ZrTiPd2Ge2 (R3m)

ZrTiPd2Ge2 was modelled from ZrTiNi2Ge2 (R3m; itself made from TiPtGe by substitution) by replacing Ni by Pd.

How was it computed?
PBE: plane-wave DFT (VASP), gave the structure
G0W0@PBE: many-body GW (VASP), at the PBE geometry
MACE-MPA-0: machine-learned potential, relaxed for itself
HSE06: hybrid DFT (VASP), at the PBE geometry

Computing times, on virtual CPUs of a shared server
Method | k-points | One run
PBE (VASP) | 7×7×7 | not given
MS2 (GPAW) | 7×7×7 | 12 min on 4 CPUs
HSE06 (VASP) | 4×4×4 | not given
G0W0@PBE (VASP) | 3×3×3 | not given
MACE-MPA-0 | n/a | under 1 s on 1 CPU
One run is the wall time to compute the 6-atom cell from scratch, at fixed geometry with those k-points, plus any analysis of its bands, orbitals and charges, which differs between methods.

The G0W0@PBE k-mesh misses a band edge, which was reached by a step of 0.29 eV along the PBE bands.

Where are the atoms?
The crystal is trigonal (R3m). Its primitive cell in extended XYZ format, in Å:
6
Lattice="2.1444 3.7143 0 -2.1444 3.7143 0 0 -2.4762 7.0154" pbc="T T T"
Ti 0 0 0.002
Pd 0 4.952 4.448
Pd 0 2.476 0.829
Ge 0 0 5.294
Ge 0 4.952 1.71
Zr 0 2.476 3.502

What does the calculation predict?
Property | Method and value
Band gap (eV) | PBE gives 0.64, G0W0@PBE gives 0.84, HSE06 gives 0.91
Formation energy (eV/atom) | PBE gives −0.684, MACE-MPA-0 gives −0.668
Volume per atom (Å³) | PBE gives 18.63, MACE-MPA-0 gives 18.51
Bulk modulus (GPa) | PBE gives 131, MACE-MPA-0 gives 133
Harmonic-mean electron mass (m_e) | PBE gives 0.918
Harmonic-mean hole mass (m_e) | PBE gives 0.68
Shear modulus (GPa) | PBE gives 50, MACE-MPA-0 gives 37
Debye temperature from elasticity (K) | PBE gives 327, MACE-MPA-0 gives 283

In PBE the gap is indirect; the valence edge is mainly Ti d and Zr d.

What is known of its stability?
At 0 K, PBE finds no imaginary vibration at the zone centre.